Crystal record: In4GaBN6 (P3)

This crystal was built from In4GaAlN6 (P3; itself made from InN by substitution) by replacing Al by B.

Structure relaxed by r2SCAN in the program VASP. Relaxed separately: PBEsol (VASP), the machine-learned potential SevenNet-l3i5+D3(BJ) and LAK (VASP).

Computing times, on virtual CPUs of a shared Intel Xeon server
Method | k-points | One run
r2SCAN (VASP) | 5×5×5 | 4.6 min on 1 CPU
PBEsol (VASP) | 5×5×5 | 2.6 min on 1 CPU
LAK (VASP) | 5×5×5 | 3.3 min on 4 CPUs
SevenNet-l3i5+D3(BJ) | n/a | under 1 s on 1 CPU
One run is the wall time to compute the 12-atom cell from scratch, at fixed geometry with those k-points, plus any analysis of its bands, orbitals and charges, which differs between methods.

The crystal is trigonal, P3 (No. 143), with a = 5.749 Å, c = 5.402 Å. Its sites are N 3d (0.2896, 0.2608, 0.097), 1a (0, 0, 0.705), 1c (2/3, 1/3, 0.641), 1b (1/3, 2/3, 0.603); B 1a (0, 0, 0.993); Ga 1c (2/3, 1/3, 0.994); In 3d (0.3178, 0.3091, 0.497), 1b (1/3, 2/3, 0.000). In has 4 N at 2.09 to 2.28 Å; Ga has 4 N at 1.91 to 2.07 Å; B has 4 N at 1.55 to 1.69 Å.

Property | r2SCAN | PBEsol | SevenNet-l3i5+D3(BJ) | LAK
Band gap (eV) | 0.61 | 0.28 | n/a | 0.78
Formation energy (eV/atom) | −0.199 | −0.148 | −0.136 | −0.212
Volume per atom (Å³) | 12.88 | 12.76 | 13.02 | 13.30
Bulk modulus (GPa) | n/a | n/a | 148 | n/a
Harmonic-mean electron mass (m_e) | 0.094 | n/a | n/a | 0.106
Harmonic-mean hole mass (m_e) | 0.25 | n/a | n/a | 0.29

In r2SCAN the gap is direct; the valence edge is mainly N p; the conduction edge is mainly N s and In s. The tight-binding model GFN1-xTB disagrees on the bulk modulus, giving 100 GPa.

At 0 K, SevenNet-l3i5+D3(BJ) finds no imaginary vibration in a supercell of 24 atoms.